Relaxed structures: Sc12TiCu13O26

A second Ti atom was put on Sc sites at different distances from the first, in Ti-doped ScCuO2. All runs used one cell of 52 atoms, in which the atoms and the lattice relaxed.

Sc12TiCu13O26 (R-3), spin-polarized, relaxed in r2SCAN:
{"group": "R-3", "cell": {"a": 11.551, "c": 17.046}, "sites": [["Cu", "3b", 0, 0, 0.5], ["Cu", "18f", 0.0241, 0.5891, 0.1667], ["Cu", "18f", 0.05, 0.1748, 0.8332], ["O", "6c", 0, 0, 0.3932], ["O", "18f", 0.0247, 0.5894, 0.2737], ["O", "18f", 0.0255, 0.5905, 0.0598], ["O", "18f", 0.0498, 0.1743, 0.9401], ["O", "18f", 0.0518, 0.1802, 0.7263], ["Sc", "18f", 0.0275, 0.59, 0.6668], ["Sc", "18f", 0.0516, 0.1797, 0.3335], ["Ti", "3a", 0, 0, 0]]}

Sc12TiCu13O26 (R-3), spin-polarized, relaxed in PBEsol:
{"group": "R-3", "cell": {"a": 11.504, "c": 16.936}, "sites": [["Cu", "3a", 0, 0, 0], ["Cu", "18f", 0.0246, 0.4348, 0.6666], ["Cu", "18f", 0.0508, 0.874, 0.3338], ["O", "6c", 0, 0, 0.107], ["O", "18f", 0.0254, 0.4359, 0.7736], ["O", "18f", 0.0257, 0.4348, 0.5596], ["O", "18f", 0.0491, 0.8758, 0.4409], ["O", "18f", 0.0519, 0.8717, 0.2267], ["Sc", "18f", 0.0269, 0.4371, 0.1662], ["Sc", "18f", 0.0515, 0.8719, 0.8334], ["Ti", "3b", 0, 0, 0.5]]}

Sc11Ti2Cu13O26 (P-1), close pair, spin-polarized, relaxed in r2SCAN:
{"group": "P-1", "cell": {"a": 8.734, "b": 8.752, "c": 8.758, "alpha": 82.39, "beta": 82.52, "gamma": 82.54}, "sites": [["Cu", "1c", 0, 0.5, 0], ["Cu", "2i", 0.0769, 0.1917, 0.2297], ["Cu", "2i", 0.1524, 0.8876, 0.4586], ["Cu", "2i", 0.2299, 0.5773, 0.6929], ["Cu", "2i", 0.3025, 0.2701, 0.9253], ["Cu", "2i", 0.38, 0.9623, 0.1556], ["Cu", "2i", 0.4619, 0.6538, 0.3844], ["O", "2i", 0.0274, 0.9164, 0.8792], ["O", "2i", 0.0478, 0.7805, 0.3492], ["O", "2i", 0.1045, 0.6116, 0.1054], ["O", "2i", 0.1242, 0.4704, 0.5846], ["O", "2i", 0.1824, 0.2996, 0.3375], ["O", "2i", 0.1943, 0.1626, 0.8191], ["O", "2i", 0.2598, 0.9915, 0.5688], ["O", "2i", 0.2711, 0.8557, 0.0492], ["O", "2i", 0.3371, 0.6847, 0.7995], ["O", "2i", 0.355, 0.5469, 0.2772], ["O", "2i", 0.4137, 0.3761, 0.0294], ["O", "2i", 0.4309, 0.2391, 0.5088], ["O", "2i", 0.4922, 0.0674, 0.2596], ["Sc", "1f", 0.5, 0, 0.5], ["Sc", "2i", 0.1147, 0.5403, 0.3444], ["Sc", "2i", 0.1905, 0.2308, 0.5772], ["Sc", "2i", 0.2667, 0.9233, 0.8081], ["Sc", "2i", 0.3451, 0.616, 0.0386], ["Sc", "2i", 0.4227, 0.3072, 0.269], ["Ti", "2i", 0.0378, 0.8481, 0.1133]]}

Sc11Ti2Cu13O26 (P-1), close pair, spin-polarized, relaxed in PBEsol:
{"group": "P-1", "cell": {"a": 8.685, "b": 8.697, "c": 8.711, "alpha": 82.01, "beta": 82.39, "gamma": 82.33}, "sites": [["Cu", "1c", 0, 0.5, 0], ["Cu", "2i", 0.0737, 0.1947, 0.2358], ["Cu", "2i", 0.1474, 0.8922, 0.4589], ["Cu", "2i", 0.2257, 0.5776, 0.6961], ["Cu", "2i", 0.3047, 0.2699, 0.9255], ["Cu", "2i", 0.3825, 0.963, 0.1541], ["Cu", "2i", 0.4627, 0.6565, 0.3807], ["O", "2i", 0.0239, 0.9143, 0.8775], ["O", "2i", 0.048, 0.7844, 0.3453], ["O", "2i", 0.1017, 0.6155, 0.1041], ["O", "2i", 0.1233, 0.4709, 0.585], ["O", "2i", 0.1829, 0.3015, 0.3396], ["O", "2i", 0.1943, 0.162, 0.8228], ["O", "2i", 0.259, 0.9921, 0.5686], ["O", "2i", 0.2702, 0.8588, 0.0495], ["O", "2i", 0.3362, 0.6844, 0.7993], ["O", "2i", 0.3549, 0.5485, 0.2764], ["O", "2i", 0.414, 0.3765, 0.0301], ["O", "2i", 0.4312, 0.2391, 0.5099], ["O", "2i", 0.4929, 0.0682, 0.2595], ["Sc", "1f", 0.5, 0, 0.5], ["Sc", "2i", 0.1147, 0.543, 0.344], ["Sc", "2i", 0.1906, 0.2314, 0.5795], ["Sc", "2i", 0.2662, 0.9225, 0.8069], ["Sc", "2i", 0.344, 0.6171, 0.0381], ["Sc", "2i", 0.4229, 0.3084, 0.2699], ["Ti", "2i", 0.0366, 0.8534, 0.1092]]}

Sc11Ti2Cu13O26 (P1), far pair, spin-polarized, relaxed in r2SCAN:
52
Lattice="-1.6009 -6.468 -5.6726 -4.8002 4.6175 -5.6704 6.3989 1.8466 -5.6697" pbc="T T T"
O 0.037 -0.03 -15.177
Sc -1.592 -0.928 -14.169
Ti 1.598 -0.929 -14.173
Sc 0.005 1.834 -14.181
O 0.034 -1.835 -13.169
O -1.603 0.926 -13.154
O 1.599 0.879 -13.165
Cu 3.17 -1.829 -11.353
Cu -3.227 -1.869 -11.333
Cu 0.026 -1.803 -11.344
Cu -1.573 0.899 -11.331
Cu 1.568 0.875 -11.34
Cu 0 3.692 -11.343
O 1.606 -4.616 -9.521
O -3.242 -1.868 -9.509
O 3.2 -1.855 -9.53
O -0.002 -1.808 -9.519
O -4.791 0.918 -9.522
O -1.571 0.891 -9.507
O 1.562 0.906 -9.515
O 0 3.694 -9.521
O 3.196 3.731 -9.508
Sc -1.603 -2.762 -8.522
Sc 1.592 -2.763 -8.503
Sc -3.199 -0.013 -8.492
Ti -0.001 0 -8.511
Sc 3.189 -0.001 -8.515
Sc -1.597 2.756 -8.509
Sc 1.599 2.77 -8.506
O -3.231 -3.666 -7.507
O -0.011 -3.693 -7.492
O -1.56 -0.908 -7.505
O 1.56 -0.899 -7.506
O 4.791 -0.931 -7.493
O -3.205 1.843 -7.484
O 0.002 1.808 -7.503
O 3.198 1.845 -7.49
O -1.594 4.606 -7.482
Cu 0 -3.696 -5.672
Cu -1.573 -0.906 -5.681
Cu 1.57 -0.904 -5.682
Cu -0.001 1.816 -5.68
Cu 3.199 1.847 -5.669
Cu -3.202 1.876 -5.661
Cu -4.772 4.596 -5.66
O -1.607 -0.914 -3.859
O 1.601 -0.929 -3.858
O 0.004 1.85 -3.858
Sc -0.004 -1.847 -2.837
Sc -1.604 0.936 -2.832
Sc 1.603 0.922 -2.834
O -0.002 0.004 -1.812

Sc11Ti2Cu13O26 (P1), far pair, spin-polarized, relaxed in PBEsol:
52
Lattice="-1.5918 -6.4234 -5.6521 -4.7697 4.585 -5.6501 6.354 1.8332 -5.646" pbc="T T T"
O 0.05 -0.04 -15.129
Sc -1.583 -0.922 -14.124
Ti 1.585 -0.924 -14.122
Sc 0.002 1.817 -14.127
O 0.046 -1.814 -13.119
O -1.597 0.917 -13.108
O 1.587 0.851 -13.112
Cu -3.187 -1.862 -11.296
Cu 0.009 -1.789 -11.302
Cu 3.145 -1.803 -11.303
Cu -1.565 0.879 -11.294
Cu 1.57 0.865 -11.295
Cu 0.003 3.656 -11.299
O 1.593 -4.58 -9.486
O -3.237 -1.866 -9.479
O -0.008 -1.775 -9.485
O 3.176 -1.842 -9.489
O -4.759 0.908 -9.489
O -1.547 0.869 -9.478
O 1.533 0.89 -9.478
O 0 3.664 -9.486
O 3.17 3.722 -9.476
Sc -1.596 -2.741 -8.487
Sc 1.577 -2.741 -8.47
Sc -3.179 -0.017 -8.465
Ti -0.006 -0.001 -8.474
Sc 3.162 -0.002 -8.473
Sc -1.587 2.731 -8.479
Sc 1.585 2.749 -8.473
O -0.016 -3.665 -7.463
O -3.227 -3.627 -7.473
O -1.538 -0.891 -7.472
O 1.53 -0.885 -7.469
O 4.755 -0.93 -7.461
O -3.186 1.823 -7.459
O 0.001 1.778 -7.47
O 3.171 1.836 -7.46
O -1.579 4.57 -7.458
Cu -0.003 -3.671 -5.651
Cu -1.589 -0.897 -5.656
Cu 1.561 -0.901 -5.654
Cu -0.005 1.82 -5.655
Cu -3.178 1.847 -5.645
Cu 3.168 1.843 -5.646
Cu -4.744 4.566 -5.645
O -1.604 -0.905 -3.841
O 1.592 -0.925 -3.841
O 0.003 1.843 -3.84
Sc -0.007 -1.835 -2.827
Sc -1.596 0.935 -2.82
Sc 1.593 0.916 -2.821
O -0.006 0.006 -1.808
